Crystal record: ScGaTa2O8 (Cm)

ScGaTa2O8 was derived from ScTaO4 (Cmc21; itself made from LaTaO4 by substitution) by replacing 50% of the Sc by Ga in an ordered pattern.

How was it computed?
VASP relaxed the cell in PBE, with PBE PAW potentials (O, Sc_sv, Ga_d, Ta_pv), a 520 eV cutoff, Gaussian smearing of 0.02 eV. That geometry also served for r2SCAN (GPAW). A copy was also relaxed with the machine-learned potential SevenNet-0.

Computing times, on virtual CPUs of a shared server
Method | k-points | One run
PBE (VASP) | 7×7×5 | not given
r2SCAN (GPAW) | 7×7×5 | 32 min on 8 CPUs
SevenNet-0 | n/a | under 1 s on 1 CPU
One run is the wall time to compute the 12-atom cell from scratch, at fixed geometry with those k-points, plus any analysis of its bands, orbitals and charges, which differs between methods.

A machine-learned potential finds that this structure, once disturbed, distorts and gains at least 34 meV per atom.

What does the calculation predict?
Property | Method and value
Band gap (eV) | PBE gives 3.52, r2SCAN gives 3.98
Formation energy (eV/atom) | PBE gives −2.683, SevenNet-0 gives −2.720
Volume per atom (Å³) | PBE gives 13.12, SevenNet-0 gives 13.13
Bulk modulus (GPa) | SevenNet-0 gives 108

In PBE the gap is indirect; the valence edge is mainly O p; the conduction edge is mainly Ta d.

What is known of its stability?
At 0 K, SevenNet-0 finds no imaginary vibration in a supercell of 24 atoms.

Where are the atoms?
The crystal is monoclinic (Cm). Its primitive cell in extended XYZ format, in Å:
12
Lattice="1.8682 -7.9865 0.3525 1.8682 7.9865 -0.3525 0 -0.2337 5.2864" pbc="T T T"
O 1.868 -6.403 4.846
O 1.868 6.153 1.312
O 1.868 0.111 0.199
O 1.868 -0.313 2.861
O 1.868 -3.552 2.267
O 1.868 3.2 4.956
O 1.868 -2.886 4.861
O 1.868 2.446 2.458
Ga 1.868 -4.373 0.568
Sc 1.868 4.369 2.993
Ta 1.868 -1.416 1.192
Ta 1.868 1.229 3.909